Relaxed structures: CaAuInGa

Hydrostatic pressure was applied to CaAuInGa. The atoms and the lattice relaxed at each pressure.

CaAuInGa (C2/m), relaxed in HSE12:
{"group": "C2/m", "cell": {"a": 10.57, "b": 4.538, "c": 7.256, "beta": 92.04}, "sites": [["Au", "4i", 0.2076, 0, 0.7199], ["Ca", "4i", 0.0815, 0, 0.2717], ["Ga", "4i", 0.1254, 0.5, 0.554], ["In", "4i", 0.138, 0.5, 0.9468]]}

CaAuInGa (C2/m), relaxed in HSE06:
{"group": "C2/m", "cell": {"a": 10.582, "b": 4.54, "c": 7.271, "beta": 92.08}, "sites": [["Au", "4i", 0.2075, 0, 0.7195], ["Ca", "4i", 0.0814, 0, 0.2719], ["Ga", "4i", 0.1254, 0.5, 0.5539], ["In", "4i", 0.138, 0.5, 0.9472]]}

CaAuInGa (C2/m), at 1.5 GPa, relaxed in r2SCAN:
{"group": "C2/m", "cell": {"a": 10.46, "b": 4.501, "c": 7.187, "beta": 92.29}, "sites": [["Au", "4i", 0.2066, 0, 0.7184], ["Ca", "4i", 0.0826, 0, 0.2728], ["Ga", "4i", 0.1229, 0.5, 0.5544], ["In", "4i", 0.1368, 0.5, 0.9475]]}

CaAuInGa (C2/m), at 1.5 GPa, relaxed in PBEsol:
{"group": "C2/m", "cell": {"a": 10.384, "b": 4.467, "c": 7.135, "beta": 92.21}, "sites": [["Au", "4i", 0.2067, 0, 0.7185], ["Ca", "4i", 0.0823, 0, 0.2716], ["Ga", "4i", 0.1232, 0.5, 0.5532], ["In", "4i", 0.1364, 0.5, 0.9481]]}

CaAuInGa (C2/m), at 1.5 GPa, relaxed in HSE12:
{"group": "C2/m", "cell": {"a": 10.485, "b": 4.513, "c": 7.195, "beta": 91.96}, "sites": [["Au", "4i", 0.2077, 0, 0.7203], ["Ca", "4i", 0.0817, 0, 0.271], ["Ga", "4i", 0.1248, 0.5, 0.5537], ["In", "4i", 0.1373, 0.5, 0.9469]]}

CaAuInGa (C2/m), at 1.5 GPa, relaxed in HSE06:
{"group": "C2/m", "cell": {"a": 10.505, "b": 4.514, "c": 7.206, "beta": 92.03}, "sites": [["Au", "4i", 0.2073, 0, 0.7199], ["Ca", "4i", 0.0816, 0, 0.2711], ["Ga", "4i", 0.1248, 0.5, 0.5534], ["In", "4i", 0.1373, 0.5, 0.9474]]}

CaAuInGa (C2/m), at 3 GPa, relaxed in r2SCAN:
{"group": "C2/m", "cell": {"a": 10.395, "b": 4.479, "c": 7.132, "beta": 92.24}, "sites": [["Au", "4i", 0.2064, 0, 0.7188], ["Ca", "4i", 0.0827, 0, 0.272], ["Ga", "4i", 0.1226, 0.5, 0.5539], ["In", "4i", 0.1362, 0.5, 0.9475]]}

CaAuInGa (C2/m), at 3 GPa, relaxed in PBEsol:
{"group": "C2/m", "cell": {"a": 10.322, "b": 4.446, "c": 7.08, "beta": 92.17}, "sites": [["Au", "4i", 0.2065, 0, 0.7188], ["Ca", "4i", 0.0825, 0, 0.2709], ["Ga", "4i", 0.1228, 0.5, 0.5528], ["In", "4i", 0.1359, 0.5, 0.9481]]}

CaAuInGa (C2/m), at 3 GPa, relaxed in HSE12:
{"group": "C2/m", "cell": {"a": 10.425, "b": 4.489, "c": 7.137, "beta": 91.97}, "sites": [["Au", "4i", 0.2072, 0, 0.7206], ["Ca", "4i", 0.0818, 0, 0.2703], ["Ga", "4i", 0.1244, 0.5, 0.5531], ["In", "4i", 0.1367, 0.5, 0.947]]}

CaAuInGa (C2/m), at 3 GPa, relaxed in HSE06:
{"group": "C2/m", "cell": {"a": 10.436, "b": 4.49, "c": 7.148, "beta": 92.0}, "sites": [["Au", "4i", 0.2072, 0, 0.7202], ["Ca", "4i", 0.0818, 0, 0.2704], ["Ga", "4i", 0.1244, 0.5, 0.5529], ["In", "4i", 0.1367, 0.5, 0.9474]]}

CaAuInGa (C2/m), at 4.5 GPa, relaxed in r2SCAN:
{"group": "C2/m", "cell": {"a": 10.334, "b": 4.459, "c": 7.084, "beta": 92.18}, "sites": [["Au", "4i", 0.2064, 0, 0.7191], ["Ca", "4i", 0.0828, 0, 0.2714], ["Ga", "4i", 0.1223, 0.5, 0.5536], ["In", "4i", 0.1358, 0.5, 0.9475]]}

CaAuInGa (C2/m), at 4.5 GPa, relaxed in PBEsol:
{"group": "C2/m", "cell": {"a": 10.262, "b": 4.426, "c": 7.031, "beta": 92.13}, "sites": [["Au", "4i", 0.2063, 0, 0.7191], ["Ca", "4i", 0.0826, 0, 0.2704], ["Ga", "4i", 0.1224, 0.5, 0.5525], ["In", "4i", 0.1354, 0.5, 0.9481]]}

CaAuInGa (C2/m), at 4.5 GPa, relaxed in HSE12:
{"group": "C2/m", "cell": {"a": 10.358, "b": 4.467, "c": 7.092, "beta": 91.92}, "sites": [["Au", "4i", 0.2072, 0, 0.7207], ["Ca", "4i", 0.082, 0, 0.2699], ["Ga", "4i", 0.1239, 0.5, 0.553], ["In", "4i", 0.1363, 0.5, 0.9471]]}

CaAuInGa (C2/m), at 4.5 GPa, relaxed in HSE06:
{"group": "C2/m", "cell": {"a": 10.366, "b": 4.469, "c": 7.101, "beta": 91.96}, "sites": [["Au", "4i", 0.2072, 0, 0.7204], ["Ca", "4i", 0.0819, 0, 0.2699], ["Ga", "4i", 0.1239, 0.5, 0.5528], ["In", "4i", 0.1363, 0.5, 0.9474]]}
